Computed properties of Gd2SiWO8 (I-4)

Gd2SiWO8 was derived from Gd2SiMoO8 (I-4; itself made from Gd2GeMoO8 by substitution) by replacing Mo by W.

Method
VASP relaxed the cell in PBEsol, with PBE PAW potentials (O, Si, Gd, W_sv), a 520 eV cutoff, Gaussian smearing of 0.02 eV. A copy was also relaxed with the machine-learned potential PET-OMat-S.

Computing times, on virtual CPUs of a shared server
Method | k-points | One run
PBEsol (VASP) | 5×5×5 | 2.6 min on 16 CPUs
r2SCAN (VASP) | 5×5×5 | 12 min on 6 CPUs
PET-OMat-S | n/a | under 1 s on 1 CPU
One run is the wall time to compute the 12-atom cell from scratch, at fixed geometry with those k-points, plus any analysis of its bands, orbitals and charges, which differs between methods.

A machine-learned potential finds that this structure, once disturbed, distorts and gains at least 23 meV per atom. Spin-orbit coupling is left out of the properties listed below, though the crystal holds W. PBEsol: Without U the 4f levels lie too near the Fermi level. The spins were started parallel, and another order may lie lower.

Structure
The crystal is tetragonal (I-4). Its primitive cell in fractional coordinates:
a, b, c = 5.078, 5.078, 6.585 Å; α, β, γ = 112.68°, 112.68°, 90°
O 0.4937 0.057 0.6672
O 0.1736 0.6102 0.6672
O 0.8151 0.2338 0.164
O 0.3489 0.9302 0.164
O 0.7662 0.6511 0.836
O 0.0698 0.1849 0.836
O 0.3898 0.5063 0.3328
O 0.943 0.8264 0.3328
Si 0.25 0.75 0.5
W 0 0 0
Gd 0.75 0.25 0.5
Gd 0.5 0.5 0

Properties
Property | Method and value
Band gap (eV) | PBEsol gives 2.78
Formation energy (eV/atom) | PBEsol gives −3.037
Spin moment per atom (μB) | PBEsol gives 1.17
Volume per atom (Å³) | PBEsol gives 11.86, PET-OMat-S gives 12.36

In PBEsol the valence edge is mainly O p; the conduction edge is mainly W d and Gd f.

Stability
At 0 K, PET-OMat-S finds it unstable, with imaginary vibration at the zone centre (down to 44i cm⁻¹).